Relaxed structures: PdAu

In PdAu, one Pd atom in 16 was replaced by Fe, Cu or In. All runs used one cell of 32 atoms, in which the atoms and the lattice relaxed.

Fe substituting for Pd in PdAu (R-3m), 1 in 16, spin-polarized, relaxed in PBE (VASP):
{"group": "R-3m", "cell": {"a": 11.485, "c": 13.875}, "sites": [["Au", "3b", 0, 0, 0.5], ["Au", "9d", 0, 0.5, 0.5], ["Au", "18g", 0, 0.2507, 0.5], ["Au", "18h", 0.0826, 0.1651, 0.1664], ["Fe", "3a", 0, 0, 0], ["Pd", "9e", 0, 0.5, 0], ["Pd", "18f", 0, 0.2456, 0], ["Pd", "18h", 0.0837, 0.1674, 0.6663]]}

Cu substituting for Pd in PdAu (R-3m), 1 in 16, relaxed in PBE (VASP):
{"group": "R-3m", "cell": {"a": 11.493, "c": 13.846}, "sites": [["Au", "3b", 0, 0, 0.5], ["Au", "9d", 0, 0.5, 0.5], ["Au", "18g", 0, 0.2503, 0.5], ["Au", "18h", 0.0826, 0.1652, 0.1652], ["Cu", "3a", 0, 0, 0], ["Pd", "9e", 0, 0.5, 0], ["Pd", "18f", 0, 0.2481, 0], ["Pd", "18h", 0.0834, 0.1669, 0.6669]]}

In substituting for Pd in PdAu (R-3m), 1 in 16, relaxed in PBE (VASP):
{"group": "R-3m", "cell": {"a": 11.523, "c": 13.95}, "sites": [["Au", "3b", 0, 0, 0.5], ["Au", "9d", 0, 0.5, 0.5], ["Au", "18g", 0, 0.2499, 0.5], ["Au", "18h", 0.084, 0.168, 0.1699], ["In", "3a", 0, 0, 0], ["Pd", "9e", 0, 0.5, 0], ["Pd", "18f", 0, 0.2494, 0], ["Pd", "18h", 0.0836, 0.1671, 0.6656]]}
